Relaxed structures: LaPtPO

In LaPtPO, every La atom was replaced by Y, Ce, Nd or Gd. Each began in the structure of LaPtPO, and the atoms and the lattice relaxed within its symmetry.

LaPtPO (P4/nmm), unstable to distortion according to a learned potential, relaxed in PBEsol (VASP):
{"group": "P4/nmm", "origin": 2, "cell": {"a": 4.178, "c": 8.019}, "sites": [["La", "2c", 0.25, 0.25, 0.6423], ["O", "2b", 0.25, 0.75, 0.5], ["P", "2c", 0.25, 0.25, 0.1461], ["Pt", "2a", 0.25, 0.75, 0]]}

LaPtPO (P4/nmm), unstable to distortion according to a learned potential, relaxed in AM05 (Quantum ESPRESSO):
{"group": "P4/nmm", "origin": 2, "cell": {"a": 4.174, "c": 8.063}, "sites": [["La", "2c", 0.25, 0.25, 0.6429], ["O", "2b", 0.25, 0.75, 0.5], ["P", "2c", 0.25, 0.25, 0.1453], ["Pt", "2a", 0.25, 0.75, 0]]}

YPtPO (P4/nmm), unstable to distortion according to a learned potential, relaxed in AM05 (Quantum ESPRESSO):
{"group": "P4/nmm", "origin": 2, "cell": {"a": 4.059, "c": 7.625}, "sites": [["O", "2b", 0.25, 0.75, 0.5], ["P", "2c", 0.25, 0.25, 0.165], ["Pt", "2a", 0.25, 0.75, 0], ["Y", "2c", 0.25, 0.25, 0.6315]]}

YPtPO (P4/nmm), unstable to distortion according to a learned potential, relaxed in r2SCAN (VASP):
{"group": "P4/nmm", "origin": 2, "cell": {"a": 4.085, "c": 7.751}, "sites": [["O", "2b", 0.25, 0.75, 0.5], ["P", "2c", 0.25, 0.25, 0.1614], ["Pt", "2a", 0.25, 0.75, 0], ["Y", "2c", 0.25, 0.25, 0.6297]]}

GdPtPO (P4/nmm), spin-polarized, unstable to distortion according to a learned potential, relaxed in r2SCAN (VASP):
{"group": "P4/nmm", "origin": 2, "cell": {"a": 4.105, "c": 7.845}, "sites": [["Gd", "2c", 0.25, 0.25, 0.6344], ["O", "2b", 0.25, 0.75, 0.5], ["P", "2c", 0.25, 0.25, 0.1578], ["Pt", "2a", 0.25, 0.75, 0]]}

YPtPO (P4/nmm), held on the lattice of LaPtPO, relaxed in PBEsol (VASP):
{"group": "P4/nmm", "origin": 2, "cell": {"a": 4.178, "c": 8.019}, "sites": [["O", "2b", 0.25, 0.75, 0.5], ["P", "2c", 0.25, 0.25, 0.1502], ["Pt", "2a", 0.25, 0.75, 0], ["Y", "2c", 0.25, 0.25, 0.6239]]}

YPtPO (P4/nmm), held on the lattice of LaPtPO, relaxed in r2SCAN (VASP):
{"group": "P4/nmm", "origin": 2, "cell": {"a": 4.216, "c": 8.135}, "sites": [["O", "2b", 0.25, 0.75, 0.5], ["P", "2c", 0.25, 0.25, 0.1452], ["Pt", "2a", 0.25, 0.75, 0], ["Y", "2c", 0.25, 0.25, 0.6226]]}
